Monoclinic Be2Si2As3P from first principles

This crystal was modelled from BeSiP2 (I-42d) by replacing 75% of the P by As in an ordered pattern.

Method
Our DFT code relaxed the cell in r2SCAN, with our DFT code's soft PAW datasets, plane waves to 500 eV, Gaussian smearing of 0.02 eV. That geometry also served for the hybrid HSE06 (VASP). A copy was also relaxed with PBEsol (our DFT code).

Computing times, on virtual CPUs of a shared AMD EPYC server
Method | k-points | One run
r2SCAN (our DFT code) | 7×7×7 | 2 min on 1 CPU
PBEsol (our DFT code) | 7×7×7 | 68 s on 1 CPU
r2SCAN+D3(BJ) (our DFT code) | 7×7×7 | 59 s on 1 CPU
Hartree-Fock (VASP) | 4×4×4 | not given
HSE06 (VASP) | 4×4×4 | not given
One run is the wall time to compute the 8-atom cell from scratch, at fixed geometry with those k-points, plus any analysis of its bands, orbitals and charges, which differs between methods.

Structure
data_Be2Si2As3P
_symmetry_space_group_name_H-M 'C2'
_symmetry_Int_Tables_number 5
_cell_length_a 11.766
_cell_length_b 5.283
_cell_length_c 5.276
_cell_angle_alpha 90
_cell_angle_beta 116.5
_cell_angle_gamma 90
loop_
_atom_site_label
_atom_site_fract_x
_atom_site_fract_y
_atom_site_fract_z
Be1 0.3781 0.3682 0.1362
Si1 0.1232 0.3819 0.379
As1 0.2501 0.6259 0.2318
As2 0 0.1102 0
P1 0 0.6378 0.5

Properties
Property | r2SCAN | HSE06 | PBEsol
Band gap (eV) | 1.26 | 1.62 | 0.81
Volume per atom (Å³) | 18.34 | n/a | 18.13
Mean static permittivity | 10.4 | n/a | n/a
Bulk modulus (GPa) | n/a | n/a | 86
Harmonic-mean electron mass (m_e) | 0.387 | n/a | 0.349

In r2SCAN the gap is indirect; the valence edge is mainly As p; the conduction edge is mainly Si p and Be p. Hartree-Fock typically makes a semiconductor's gap 5.9 eV too wide. Hartree-Fock in the program VASP disagrees on the band gap, giving 7.05 eV.

Stability
At 0 K, r2SCAN finds no imaginary vibration at the zone centre. Its r2SCAN energy of mixing from BeSiP2 and BeSiAs2 in the I-42d structure is +4 meV/atom.